Crystal record: ScSnTe (P4/nmm)

The starting structure is a calculated one from the Alexandria database (agm002184849).

How was it computed?
r2SCAN: meta-GGA DFT (our DFT code), gave the structure
HSE06: hybrid DFT (our DFT code), relaxed for itself
PBEsol: plane-wave DFT (our DFT code), relaxed for itself
PET-OMat-S: machine-learned potential, relaxed for itself

Computing times, on virtual CPUs of a shared AMD EPYC server
Method | k-points | One run
r2SCAN (our DFT code) | 9×9×4 | 39 s on 1 CPU
r2SCAN (VASP) | 9×9×4 | not given
PBEsol (our DFT code) | 9×9×4 | 21 s on 1 CPU
r2SCAN+SOC (our DFT code) | 9×9×4 | 62 s on 2 CPUs
r2SCAN-L (VASP) | 9×9×4 | not given
HSE06 (our DFT code) | 7×7×3 | 62 s on 2 CPUs
PET-OMat-S | n/a | 2.2 s on 1 CPU
One run is the wall time to compute the 6-atom cell from scratch, at fixed geometry with those k-points, plus any analysis of its bands, orbitals and charges, which differs between methods.

HSE06 tends to make a metal's bands too wide and its moments too large, so a GGA is often nearer to measurement. The density of states is a broadened average over interpolated bands, and can be 20% or more from the value at the Fermi level itself.

What does the calculation predict?
Formation energy (eV/atom): r2SCAN gives −0.868, HSE06 gives −0.878, PBEsol gives −0.844, PET-OMat-S gives −0.788
Volume per atom (Å³): r2SCAN gives 25.28, HSE06 gives 25.08, PBEsol gives 24.20, PET-OMat-S gives 25.29
Bulk modulus (GPa): PBEsol gives 68, PET-OMat-S gives 56
Density of states at E_F (states/eV per atom): r2SCAN gives 0.45, HSE06 gives 0.35, PBEsol gives 0.50
Shear modulus (GPa): PBEsol gives 39, PET-OMat-S gives 32
Debye temperature from elasticity (K): PBEsol gives 278, PET-OMat-S gives 252

It has no band gap in r2SCAN, and the states at the Fermi level are mainly Sc d and Sn p. It has none in HSE06 either.

What is known of its stability?
At 0 K, r2SCAN finds no imaginary vibration at the zone centre.

Where are the atoms?
The crystal is tetragonal (P4/nmm). Its primitive cell in JSON:
{"lattice_angstrom": [[4.091, 0.0, 0.0], [0.0, 4.091, 0.0], [0.0, 0.0, 9.063]], "species": ["Sc", "Sc", "Sn", "Sn", "Te", "Te"], "fractional": [[0.5, 0.0, 0.2794], [0.0, 0.5, 0.7206], [0.0, 0.0, 0.0], [0.5, 0.5, 0.0], [0.5, 0.0, 0.6232], [0.0, 0.5, 0.3768]]}